HfCr2N3 (I4/mmm)

This crystal was derived from HfTi2N3 (I4/mmm; itself made from TiN by substitution) by replacing Ti by Cr.

How was it computed?
Structure relaxed by PBEsol in the program VASP. Also run on that structure: r2SCAN (VASP) and all-electron PBE (FLEUR). Relaxed separately: the machine-learned potential MACE-MPA-0.

Computing times, on virtual CPUs of a shared server
Method | k-points | One run
PBEsol (VASP) | 11×11×11 | not given
PBE (FLEUR) | 11×11×11 | 6.8 min on 4 CPUs
r2SCAN (VASP) | 11×11×11 | not given
MACE-MPA-0 | n/a | under 1 s on 1 CPU
One run is the wall time to compute the 6-atom cell from scratch, at fixed geometry with those k-points, plus any analysis of its bands, orbitals and charges, which differs between methods.

The density of states is a broadened average over interpolated bands, and can be 20% or more from the value at the Fermi level itself. Bulk HfCr2N3 was computed with parallel spins. At its relaxed geometry under PBEsol, one antiparallel start ends within 15 meV per magnetic atom, so the true order is left open.

Where are the atoms?
The crystal is tetragonal (I4/mmm). Its primitive cell in extended XYZ format, in Å:
6
Lattice="0 -3.046 0 -3.046 0 0 -1.523 -1.523 -6.3055" pbc="T T T"
N -1.523 -1.523 0
N -3.046 -3.046 -2.179
N -1.523 -1.523 -4.127
Cr -3.046 -3.046 -4.146
Cr -1.523 -1.523 -2.16
Hf 0 0 0

What does the calculation predict?
Property | Method and value
Formation energy (eV/atom) | PBEsol gives −0.993, MACE-MPA-0 gives −0.911
Spin moment per atom (μB) | PBEsol gives 0.88, r2SCAN gives 0.95, PBE gives 0.90
Volume per atom (Å³) | PBEsol gives 9.75, MACE-MPA-0 gives 10.15
Bulk modulus (GPa) | MACE-MPA-0 gives 177
Density of states at E_F (states/eV per atom) | PBEsol gives 0.46, r2SCAN gives 0.21, PBE gives 0.36

It has no band gap in PBEsol, and the states at the Fermi level are mainly Cr d.

What is known of its stability?
At 0 K, MACE-MPA-0 finds no imaginary vibration in a supercell of 24 atoms.